Relaxed structures: InGaMgO4

In InGaMgO4, a fraction x of the Ga atoms was replaced by Al. Every composition used one cell of 14 atoms with 2 of these sites, and the atoms and the lattice relaxed.

InAlMgO4 (Cm), relaxed in PBE (VASP):
{"group": "Cm", "cell": {"a": 5.743, "b": 3.316, "c": 8.68, "beta": 102.74}, "sites": [["Al", "2a", 0.2881, 0.5, 0.3643], ["In", "2a", 0.0035, 0, 0.0105], ["Mg", "2a", 0.2149, 0, 0.6449], ["O", "2a", 0.1231, 0, 0.3691], ["O", "2a", 0.2145, 0.5, 0.1433], ["O", "2a", 0.294, 0, 0.882], ["O", "2a", 0.3619, 0.5, 0.5859]]}
